Relaxed structures: TiW

Films of TiW with (010) faces were cut to different thicknesses. Each has the bulk's composition, and bare surfaces. Indices refer to the conventional cell of the ordered crystal (Cmme). On the cubic axes of the simpler crystal in which Ti and W aren't told apart, (010) is of the type {110}. The in-plane lattice was held at the bulk's, and all atoms relaxed.

TiW (Cmme), relaxed in r2SCAN (VASP):
{"group": "Cmme", "cell": {"a": 3.154, "b": 4.575, "c": 9.109}, "sites": [["Ti", "4g", 0, 0.25, 0.364], ["W", "4g", 0, 0.25, 0.8798]]}

TiW (Cmme), relaxed in PBEsol (VASP):
{"group": "Cmme", "cell": {"a": 3.122, "b": 4.531, "c": 9.045}, "sites": [["Ti", "4g", 0, 0.25, 0.3652], ["W", "4g", 0, 0.25, 0.8788]]}

The (010) surface of TiW (Cmme), 4.5 Å film, relaxed in r2SCAN (VASP):
8
Lattice="9.1092 0 0 0 3.1543 0 0 0 15.2658" pbc="T T F"
W 1.043 0 6.532
W 8.066 1.577 6.532
Ti 5.966 0 6.564
Ti 3.143 1.577 6.564
Ti 3.143 0 8.702
W 8.066 0 8.733
W 1.043 1.577 8.733
Ti 5.966 1.577 8.702

The (010) surface of TiW (Cmme), 4.5 Å film, relaxed in PBEsol (VASP):
8
Lattice="9.0452 0 0 0 3.1222 0 0 0 15.2658" pbc="T T F"
W 1.083 0 6.583
Ti 5.841 0 6.566
Ti 3.205 1.561 6.566
W 7.963 1.561 6.583
Ti 3.205 0 8.7
W 7.963 0 8.683
W 1.083 1.561 8.683
Ti 5.841 1.561 8.7

The (010) surface of TiW (Cmme), 6.8 Å film, relaxed in r2SCAN (VASP):
12
Lattice="9.1092 0 0 0 3.1543 0 0 0 17.5315" pbc="T T F"
Ti 5.933 0 6.487
Ti 3.177 1.577 6.487
W 1.071 0 6.555
W 8.038 1.577 6.555
Ti 3.307 0 8.766
W 8.012 0 8.766
W 1.097 1.577 8.766
Ti 5.803 1.577 8.766
W 1.071 0 10.977
Ti 5.933 0 11.045
Ti 3.177 1.577 11.045
W 8.038 1.577 10.977

The (010) surface of TiW (Cmme), 6.8 Å film, relaxed in PBEsol (VASP):
12
Lattice="9.0452 0 0 0 3.1222 0 0 0 17.5315" pbc="T T F"
Ti 5.876 0 6.515
Ti 3.169 1.561 6.515
W 1.077 0 6.566
W 7.968 1.561 6.566
Ti 3.288 0 8.766
W 7.95 0 8.766
W 1.096 1.561 8.766
Ti 5.757 1.561 8.766
W 1.077 0 10.966
Ti 5.876 0 11.016
Ti 3.169 1.561 11.016
W 7.968 1.561 10.966

The (010) surface of TiW (Cmme), 9.1 Å film, relaxed in r2SCAN (VASP):
16
Lattice="9.1092 0 0 0 3.1543 0 0 0 19.7973" pbc="T T F"
Ti 5.949 0 6.458
Ti 3.16 1.577 6.458
W 1.06 0 6.578
W 8.049 1.577 6.578
Ti 3.322 0 8.692
Ti 5.787 1.577 8.692
W 8.006 0 8.775
W 1.103 1.577 8.775
W 1.103 0 11.022
W 8.006 1.577 11.022
Ti 5.787 0 11.106
Ti 3.322 1.577 11.106
W 8.049 0 13.219
W 1.06 1.577 13.219
Ti 3.16 0 13.339
Ti 5.949 1.577 13.339

The (010) surface of TiW (Cmme), 9.1 Å film, relaxed in PBEsol (VASP):
16
Lattice="9.0452 0 0 0 3.1222 0 0 0 19.7973" pbc="T T F"
Ti 5.888 0 6.497
Ti 3.157 1.561 6.497
W 1.065 0 6.599
W 7.98 1.561 6.599
Ti 3.305 0 8.708
Ti 5.741 1.561 8.708
W 7.943 0 8.782
W 1.102 1.561 8.782
W 1.102 0 11.016
W 7.943 1.561 11.016
Ti 5.741 0 11.09
Ti 3.305 1.561 11.09
W 7.98 0 13.199
W 1.065 1.561 13.199
Ti 3.157 0 13.301
Ti 5.888 1.561 13.301
